Relaxed structures: TaMoB

The outermost plane of Mo on both faces of a (001) film of TaMoB was replaced by Ni, W or Re. The film has 15 atoms in its cell. They relaxed, at the in-plane lattice that an earlier step gave it.

A (001) film of TaMoB, about 8 Å thick (on the ordered crystal's own axes), relaxed in PBEsol:
15
Lattice="7.5885 -0.0009 0 -0.6882 3.1586 0 0 0 19.2931" pbc="T T F"
Ta 1.185 0.258 6.574
B 6.817 1.485 6.622
Mo 4.326 0.942 6.655
Mo 2.566 2.213 8.012
B 0.164 1.69 8.111
Ta 5.639 2.883 8.05
Ta 1.255 0.273 9.647
Mo 4.323 0.942 9.647
B 6.755 1.472 9.647
B 0.164 1.69 11.182
Ta 5.639 2.883 11.243
Mo 2.566 2.213 11.281
Mo 4.326 0.942 12.638
Ta 1.185 0.258 12.719
B 6.817 1.485 12.671

A (001) film of TaMoB, about 8 Å thick (on the ordered crystal's own axes), relaxed in r2SCAN:
15
Lattice="7.5885 -0.0009 0 -0.6882 3.1586 0 0 0 19.2931" pbc="T T F"
Ta 1.178 0.257 6.553
Mo 4.329 0.943 6.62
B 6.82 1.486 6.604
Mo 2.571 2.214 7.997
Ta 5.636 2.882 8.036
B 0.165 1.69 8.105
Ta 1.252 0.273 9.647
Mo 4.322 0.942 9.647
B 6.754 1.472 9.647
B 0.165 1.69 11.189
Mo 2.571 2.214 11.296
Ta 5.636 2.882 11.257
Ta 1.178 0.257 12.74
Mo 4.329 0.943 12.673
B 6.82 1.486 12.689

A (001) film of TaMoB, about 8 Å thick (on the ordered crystal's own axes), with Ni for the outermost Mo, relaxed in PBEsol:
15
Lattice="7.5885 -0.0009 0 -0.6882 3.1586 0 0 0 19.1468" pbc="T T F"
Ta 1.24 0.27 6.551
B 6.83 1.488 6.555
Ni 4.415 0.962 6.767
Mo 2.523 2.204 7.957
Ta 5.631 2.881 7.965
B 0.142 1.685 8.053
Ta 1.211 0.264 9.573
Mo 4.249 0.926 9.573
B 6.703 1.461 9.573
B 0.142 1.685 11.093
Mo 2.523 2.204 11.19
Ta 5.631 2.881 11.181
Ni 4.415 0.962 12.379
Ta 1.24 0.27 12.596
B 6.83 1.488 12.592

A (001) film of TaMoB, about 8 Å thick (on the ordered crystal's own axes), with Ni for the outermost Mo, relaxed in r2SCAN:
15
Lattice="7.5885 -0.0009 0 -0.6882 3.1586 0 0 0 19.1468" pbc="T T F"
Ta 1.235 0.269 6.527
B 6.828 1.488 6.536
Ni 4.414 0.962 6.733
Mo 2.529 2.205 7.937
B 0.143 1.685 8.045
Ta 5.631 2.881 7.952
Ta 1.212 0.264 9.573
Mo 4.25 0.926 9.573
B 6.705 1.461 9.573
B 0.143 1.685 11.102
Mo 2.529 2.205 11.209
Ta 5.631 2.881 11.195
Ni 4.414 0.962 12.414
Ta 1.235 0.269 12.62
B 6.828 1.488 12.611

A (001) film of TaMoB, about 8 Å thick (on the ordered crystal's own axes), with W for the outermost Mo, relaxed in PBEsol:
15
Lattice="7.5885 -0.0009 0 -0.6882 3.1586 0 0 0 19.1468" pbc="T T F"
Ta 1.18 0.257 6.493
B 6.802 1.482 6.542
W 4.334 0.944 6.601
Mo 2.557 2.211 7.935
B 0.164 1.69 8.03
Ta 5.65 2.885 7.982
Ta 1.26 0.275 9.573
Mo 4.328 0.943 9.573
B 6.761 1.473 9.573
B 0.164 1.69 11.117
Mo 2.557 2.211 11.212
Ta 5.65 2.885 11.164
W 4.334 0.944 12.546
B 6.802 1.482 12.605
Ta 1.18 0.257 12.654

A (001) film of TaMoB, about 8 Å thick (on the ordered crystal's own axes), with W for the outermost Mo, relaxed in r2SCAN:
15
Lattice="7.5885 -0.0009 0 -0.6882 3.1586 0 0 0 19.1468" pbc="T T F"
Ta 1.173 0.256 6.471
B 6.805 1.483 6.522
W 4.338 0.945 6.567
Mo 2.563 2.213 7.919
B 0.166 1.69 8.023
Ta 5.646 2.884 7.967
Ta 1.257 0.274 9.573
Mo 4.327 0.943 9.573
B 6.76 1.473 9.573
B 0.166 1.69 11.123
Mo 2.563 2.213 11.228
Ta 5.646 2.884 11.179
W 4.338 0.945 12.58
B 6.805 1.483 12.625
Ta 1.173 0.256 12.676

A (001) film of TaMoB, about 8 Å thick (on the ordered crystal's own axes), with Re for the outermost Mo, relaxed in PBEsol:
15
Lattice="7.5885 -0.0009 0 -0.6882 3.1586 0 0 0 19.1468" pbc="T T F"
Ta 1.197 0.261 6.504
B 6.772 1.476 6.524
Re 4.389 0.956 6.64
Mo 2.554 2.211 7.926
B 0.156 1.688 8.027
Ta 5.631 2.881 7.976
Ta 1.254 0.273 9.573
Mo 4.314 0.94 9.573
B 6.759 1.473 9.573
B 0.156 1.688 11.12
Mo 2.554 2.211 11.221
Ta 5.631 2.881 11.171
Re 4.389 0.956 12.506
Ta 1.197 0.261 12.643
B 6.772 1.476 12.623

A (001) film of TaMoB, about 8 Å thick (on the ordered crystal's own axes), with Re for the outermost Mo, relaxed in r2SCAN:
15
Lattice="7.5885 -0.0009 0 -0.6882 3.1586 0 0 0 19.1468" pbc="T T F"
Ta 1.186 0.258 6.481
B 6.77 1.475 6.501
Re 4.405 0.96 6.604
Mo 2.559 2.212 7.904
B 0.158 1.689 8.02
Ta 5.623 2.879 7.962
Ta 1.253 0.273 9.573
Mo 4.31 0.939 9.573
B 6.758 1.472 9.573
B 0.158 1.689 11.127
Mo 2.559 2.212 11.243
Ta 5.623 2.879 11.185
Re 4.405 0.96 12.543
B 6.77 1.475 12.645
Ta 1.186 0.258 12.666
